Relaxed structures: Ga2PAs

In Ga2PAs, one Ga atom in 16 (next to 4 As) was replaced by In or Sn. All runs used one cell of 32 atoms, in which the atoms and the lattice relaxed.

In substituting for Ga (next to 4 As) in Ga2PAs (R3m), 1 in 16, relaxed in PBEsol (VASP):
{"group": "R3m", "cell": {"a": 7.886, "c": 38.629}, "sites": [["As", "3a", 0, 0, 0.0677], ["As", "3a", 0, 0, 0.3112], ["As", "9b", 0.013, 0.5065, 0.3099], ["As", "9b", 0.1667, 0.3334, 0.3968], ["Ga", "3a", 0, 0, 0.2474], ["Ga", "3a", 0, 0, 0.5001], ["Ga", "3a", 0, 0, 0.7524], ["Ga", "9b", 0, 0.5, 0.9999], ["Ga", "9b", 0.0001, 0.5, 0.4999], ["Ga", "9b", 0.0016, 0.5008, 0.2468], ["Ga", "9b", 0.1685, 0.337, 0.0866], ["In", "3a", 0, 0, 0.0011], ["P", "3a", 0, 0, 0.5607], ["P", "3a", 0, 0, 0.8136], ["P", "9b", 0.1667, 0.3334, 0.8945], ["P", "9b", 0.1675, 0.3349, 0.1475]]}

Sn substituting for Ga (next to 4 As) in Ga2PAs (R3m), 1 in 16, relaxed in PBEsol (VASP):
{"group": "R3m", "cell": {"a": 7.917, "c": 38.708}, "sites": [["As", "3a", 0, 0, 0.6892], ["As", "3a", 0, 0, 0.9322], ["As", "9b", 0.0007, 0.5004, 0.9359], ["As", "9b", 0.1767, 0.3535, 0.0238], ["Ga", "3a", 0, 0, 0.2468], ["Ga", "3a", 0, 0, 0.5003], ["Ga", "3a", 0, 0, 0.7533], ["Ga", "9b", 0, 0.5, 0.5002], ["Ga", "9b", 0.0051, 0.5026, 0.2464], ["Ga", "9b", 0.1672, 0.3345, 0.0877], ["Ga", "9b", 0.1688, 0.3376, 0.3324], ["P", "3a", 0, 0, 0.1859], ["P", "3a", 0, 0, 0.4395], ["P", "9b", 0.0006, 0.5003, 0.4389], ["P", "9b", 0.0006, 0.5003, 0.1857], ["Sn", "3a", 0, 0, 0]]}
